PbSiS4 (I-4)

PbSiS4 was built from GeSiS4 (I-4; itself made from GeS2 by substitution) by replacing Ge by Pb.

Structure relaxed by PBEsol in the program VASP. Also run on that structure: G0W0@PBE (VASP) and GLLB-SC (GPAW). Relaxed separately: the machine-learned potential PET-OMat-S.

Computing times, on virtual CPUs of a shared server
Method | k-points | One run
PBEsol (VASP) | 6×6×6 | not given
GLLB-SC (GPAW) | 6×6×6 | 67 s on 2 CPUs
HSE06 (PySCF) | 3×3×3 | not given
G0W0@PBE (VASP) | 3×3×3 | not given
PET-OMat-S | n/a | under 1 s on 1 CPU
One run is the wall time to compute the 6-atom cell from scratch, at fixed geometry with those k-points, plus any analysis of its bands, orbitals and charges, which differs between methods.

The G0W0@PBE k-mesh misses a band edge, which was reached by a step of 0.63 eV along the PBEsol bands. Spin-orbit coupling is left out of the properties listed below, though the crystal holds Pb. The formation energy's elemental references include the S8 molecule.

The crystal is tetragonal (I-4). Its primitive cell in POSCAR format:
PbSiS4
1.0
-2.8448 2.8448 4.7117
2.8448 -2.8448 4.7117
2.8448 2.8448 -4.7117
Si S Pb
1 4 1
Direct
0.75 0.25 0.5
0.6167 0.5697 0.4577
0.4303 0.8881 0.047
0.1119 0.159 0.5423
0.841 0.3833 0.953
0 0 0

Si has 4 S at 2.12 Å; Pb has 4 S at 2.54 Å.

At 0 K, PBEsol finds no imaginary vibration at the zone centre.

Property | Method and value
Band gap (eV) | PBEsol gives 0.85, G0W0@PBE gives 1.54, GLLB-SC gives 1.86
Formation energy (eV/atom) | PBEsol gives −0.332, PET-OMat-S gives −0.331
Volume per atom (Å³) | PBEsol gives 25.42, PET-OMat-S gives 28.88
Bulk modulus (GPa) | PBEsol gives 16, PET-OMat-S gives 12
Harmonic-mean electron mass (m_e) | PBEsol gives 0.588, GLLB-SC gives 0.696
Harmonic-mean hole mass (m_e) | PBEsol gives 0.61, GLLB-SC gives 0.72

In PBEsol the gap is indirect; the valence edge is mainly S p; the conduction edge is mainly S p and Pb s.